Relaxed structures: Ga2TaSbO8

Hydrostatic pressure was applied to Ga2TaSbO8. The atoms and the lattice relaxed at each pressure.

Ga2TaSbO8 (Cmmm), relaxed in HSE06 (VASP):
{"group": "Cmmm", "cell": {"a": 6.42, "b": 6.636, "c": 6.109}, "sites": [["Ga", "4k", 0, 0, 0.2491], ["O", "4g", 0.195, 0, 0], ["O", "4h", 0.1952, 0, 0.5], ["O", "8n", 0, 0.306, 0.2496], ["Sb", "2c", 0, 0.5, 0.5], ["Ta", "2b", 0, 0.5, 0]]}

Ga2TaSbO8 (Cmmm), relaxed in PBEsol (VASP):
{"group": "Cmmm", "cell": {"a": 6.435, "b": 6.632, "c": 6.136}, "sites": [["Ga", "4k", 0, 0, 0.2481], ["O", "4g", 0.1946, 0, 0], ["O", "4h", 0.1938, 0, 0.5], ["O", "8n", 0, 0.3047, 0.2482], ["Sb", "2c", 0, 0.5, 0.5], ["Ta", "2b", 0, 0.5, 0]]}

Ga2TaSbO8 (Cmmm), at 3 GPa, relaxed in HSE06 (VASP):
{"group": "Cmmm", "cell": {"a": 6.393, "b": 6.584, "c": 6.097}, "sites": [["Ga", "4k", 0, 0, 0.2492], ["O", "4g", 0.195, 0, 0], ["O", "4h", 0.1953, 0, 0.5], ["O", "8n", 0, 0.305, 0.2497], ["Sb", "2c", 0, 0.5, 0.5], ["Ta", "2b", 0, 0.5, 0]]}

Ga2TaSbO8 (Cmmm), at 3 GPa, relaxed in PBEsol (VASP):
{"group": "Cmmm", "cell": {"a": 6.406, "b": 6.58, "c": 6.122}, "sites": [["Ga", "4k", 0, 0, 0.2483], ["O", "4g", 0.1945, 0, 0], ["O", "4h", 0.1939, 0, 0.5], ["O", "8n", 0, 0.3038, 0.2484], ["Sb", "2c", 0, 0.5, 0.5], ["Ta", "2b", 0, 0.5, 0]]}

Ga2TaSbO8 (Cmmm), at 3 GPa, relaxed in r2SCAN (VASP):
{"group": "Cmmm", "cell": {"a": 6.402, "b": 6.566, "c": 6.119}, "sites": [["Ga", "4k", 0, 0, 0.2492], ["O", "4g", 0.1946, 0, 0], ["O", "4h", 0.1953, 0, 0.5], ["O", "8n", 0, 0.304, 0.2499], ["Sb", "2c", 0, 0.5, 0.5], ["Ta", "2b", 0, 0.5, 0]]}

Ga2TaSbO8 (Cmmm), at 6 GPa, relaxed in HSE06 (VASP):
{"group": "Cmmm", "cell": {"a": 6.368, "b": 6.538, "c": 6.085}, "sites": [["Ga", "4k", 0, 0, 0.2493], ["O", "4g", 0.1949, 0, 0], ["O", "4h", 0.1954, 0, 0.5], ["O", "8n", 0, 0.3042, 0.2498], ["Sb", "2c", 0, 0.5, 0.5], ["Ta", "2b", 0, 0.5, 0]]}

Ga2TaSbO8 (Cmmm), at 6 GPa, relaxed in PBEsol (VASP):
{"group": "Cmmm", "cell": {"a": 6.379, "b": 6.534, "c": 6.109}, "sites": [["Ga", "4k", 0, 0, 0.2484], ["O", "4g", 0.1944, 0, 0], ["O", "4h", 0.1939, 0, 0.5], ["O", "8n", 0, 0.3031, 0.2486], ["Sb", "2c", 0, 0.5, 0.5], ["Ta", "2b", 0, 0.5, 0]]}

Ga2TaSbO8 (Cmmm), at 9 GPa, relaxed in HSE06 (VASP):
{"group": "Cmmm", "cell": {"a": 6.344, "b": 6.497, "c": 6.073}, "sites": [["Ga", "4k", 0, 0, 0.2494], ["O", "4g", 0.1948, 0, 0], ["O", "4h", 0.1953, 0, 0.5], ["O", "8n", 0, 0.3035, 0.25], ["Sb", "2c", 0, 0.5, 0.5], ["Ta", "2b", 0, 0.5, 0]]}

Ga2TaSbO8 (Cmmm), at 9 GPa, relaxed in PBEsol (VASP):
{"group": "Cmmm", "cell": {"a": 6.353, "b": 6.492, "c": 6.096}, "sites": [["Ga", "4k", 0, 0, 0.2485], ["O", "4g", 0.1942, 0, 0], ["O", "4h", 0.1939, 0, 0.5], ["O", "8n", 0, 0.3025, 0.2488], ["Sb", "2c", 0, 0.5, 0.5], ["Ta", "2b", 0, 0.5, 0]]}

Ga2TaSbO8 (Cmmm), at 9 GPa, relaxed in r2SCAN (VASP):
{"group": "Cmmm", "cell": {"a": 6.353, "b": 6.486, "c": 6.093}, "sites": [["Ga", "4k", 0, 0, 0.2494], ["O", "4g", 0.1944, 0, 0], ["O", "4h", 0.1953, 0, 0.5], ["O", "8n", 0, 0.3028, 0.2502], ["Sb", "2c", 0, 0.5, 0.5], ["Ta", "2b", 0, 0.5, 0]]}

Ga2TaSbO8 (Cmmm), at 12 GPa, relaxed in HSE06 (VASP):
{"group": "Cmmm", "cell": {"a": 6.321, "b": 6.46, "c": 6.061}, "sites": [["Ga", "4k", 0, 0, 0.2495], ["O", "4g", 0.1946, 0, 0], ["O", "4h", 0.1953, 0, 0.5], ["O", "8n", 0, 0.303, 0.2501], ["Sb", "2c", 0, 0.5, 0.5], ["Ta", "2b", 0, 0.5, 0]]}

Ga2TaSbO8 (Cmmm), at 12 GPa, relaxed in PBEsol (VASP):
{"group": "Cmmm", "cell": {"a": 6.328, "b": 6.455, "c": 6.083}, "sites": [["Ga", "4k", 0, 0, 0.2486], ["O", "4g", 0.1941, 0, 0], ["O", "4h", 0.1938, 0, 0.5], ["O", "8n", 0, 0.3019, 0.2489], ["Sb", "2c", 0, 0.5, 0.5], ["Ta", "2b", 0, 0.5, 0]]}

Ga2TaSbO8 (Cmmm), at 12 GPa, relaxed in r2SCAN (VASP):
{"group": "Cmmm", "cell": {"a": 6.33, "b": 6.451, "c": 6.08}, "sites": [["Ga", "4k", 0, 0, 0.2495], ["O", "4g", 0.1942, 0, 0], ["O", "4h", 0.1953, 0, 0.5], ["O", "8n", 0, 0.3023, 0.2504], ["Sb", "2c", 0, 0.5, 0.5], ["Ta", "2b", 0, 0.5, 0]]}
